Computed properties of Ac4Se3SCl4 (P-43m)

Ac4Se3SCl4 was derived from AcSCl (F-43m) by replacing 75% of the S by Se in an ordered pattern.

How was it computed?
r2SCAN: meta-GGA DFT (our DFT code), gave the structure
HSE06: hybrid DFT (VASP), at the r2SCAN geometry
PBEsol: plane-wave DFT (our DFT code), relaxed for itself

Computing times, on virtual CPUs of a shared AMD EPYC server
Method | k-points | One run
r2SCAN (our DFT code) | 4×4×4 | 70 s on 1 CPU
PBEsol (our DFT code) | 4×4×4 | 44 s on 1 CPU
LAK (VASP) | 4×4×4 | not given
HSE06 (VASP) | 2×2×2 | not given
One run is the wall time to compute the 12-atom cell from scratch, at fixed geometry with those k-points, plus any analysis of its bands, orbitals and charges, which differs between methods.

Spin-orbit coupling is left out of the properties listed below, though the crystal holds Ac. The formation energy's elemental references include the S8 molecule.

Where are the atoms?
data_Ac4Se3SCl4
_symmetry_space_group_name_H-M 'P-43m'
_symmetry_Int_Tables_number 215
_cell_length_a 7.191
_cell_length_b 7.191
_cell_length_c 7.191
_cell_angle_alpha 90
_cell_angle_beta 90
_cell_angle_gamma 90
loop_
_atom_site_label
_atom_site_fract_x
_atom_site_fract_y
_atom_site_fract_z
Se1 0 0.5 0.5
S1 0 0 0
Cl1 0 0 0.5
Cl2 0.5 0.5 0.5
Ac1 0.2466 0.2466 0.2466

Ac has 4 Cl at 3.10 to 3.16, 1 S at 3.07 and 3 Se at 3.13 Å.

What does the calculation predict?
Property | r2SCAN | HSE06 | PBEsol
Band gap (eV) | 3.86 | 4.42 | 3.33
Formation energy (eV/atom) | −2.613 | n/a | −2.279
Volume per atom (Å³) | 30.98 | n/a | 29.67
Mean static permittivity | 12.3 | n/a | 12.7
Bulk modulus (GPa) | n/a | n/a | 56
Harmonic-mean electron mass (m_e) | 0.669 | n/a | 0.624

In r2SCAN the gap is nearly direct in this ordered cell; the valence edge is mainly Se p; the conduction edge is mainly Ac d.

What is known of its stability?
At 0 K, r2SCAN finds no imaginary vibration at the zone centre.